Relaxed structures: SiGe

In SiGe, one Si atom in 18 was replaced by Al or In. All runs used one cell of 36 atoms, in which the atoms and the lattice relaxed.

Al substituting for Si in SiGe (P63mc), 1 in 18, relaxed in PBEsol (GPAW):
{"group": "R3m", "cell": {"a": 11.741, "c": 19.479}, "sites": [["Al", "3a", 0, 0, 0.7442], ["Ge", "3a", 0, 0, 0.2011], ["Ge", "3a", 0, 0, 0.5347], ["Ge", "3a", 0, 0, 0.8701], ["Ge", "9b", 0.2208, 0.4416, 0.3658], ["Ge", "9b", 0.2214, 0.4427, 0.7022], ["Ge", "9b", 0.2219, 0.4437, 0.0344], ["Ge", "18c", 0.0015, 0.3342, 0.5339], ["Si", "3a", 0, 0, 0.0767], ["Si", "3a", 0, 0, 0.4101], ["Si", "9b", 0.2212, 0.4424, 0.2427], ["Si", "9b", 0.2214, 0.1107, 0.9118], ["Si", "9b", 0.222, 0.444, 0.9099], ["Si", "18c", 0.0002, 0.3351, 0.0765]]}

In substituting for Si in SiGe (P63mc), 1 in 18, relaxed in PBEsol (GPAW):
{"group": "R3m", "cell": {"a": 11.772, "c": 19.54}, "sites": [["Ge", "3a", 0, 0, 0.2011], ["Ge", "3a", 0, 0, 0.5348], ["Ge", "3a", 0, 0, 0.8756], ["Ge", "9b", 0.2165, 0.433, 0.3635], ["Ge", "9b", 0.221, 0.4421, 0.7028], ["Ge", "9b", 0.2218, 0.4436, 0.0345], ["Ge", "18c", 0.002, 0.335, 0.5338], ["In", "3a", 0, 0, 0.7451], ["Si", "3a", 0, 0, 0.0766], ["Si", "3a", 0, 0, 0.4101], ["Si", "9b", 0.2207, 0.4414, 0.2413], ["Si", "9b", 0.2218, 0.4436, 0.5794], ["Si", "9b", 0.2221, 0.4441, 0.9099], ["Si", "18c", 0.0008, 0.335, 0.0766]]}
